Relaxed structures: La2CCl

One point defect at a time was put into La2CCl: C vacancy; Cl vacancy; La vacancy. The perfect cell has 28 atoms. Its lattice was held, and the atoms relaxed.

A neutral Cl vacancy in La2CCl (R-3m), 28-atom cell, relaxed in PBEsol (GPAW):
{"group": "R-3", "cell": {"a": 10.09, "c": 21.583}, "sites": [["C", "3b", 0, 0, 0.5], ["C", "18f", 0.0452, 0.8069, 0.1697], ["Cl", "18f", 0.0488, 0.8067, "2/3"], ["La", "6c", 0, 0, 0.236], ["La", "18f", 0.0452, 0.8119, 0.8978], ["La", "18f", 0.0471, 0.8102, 0.4338]]}
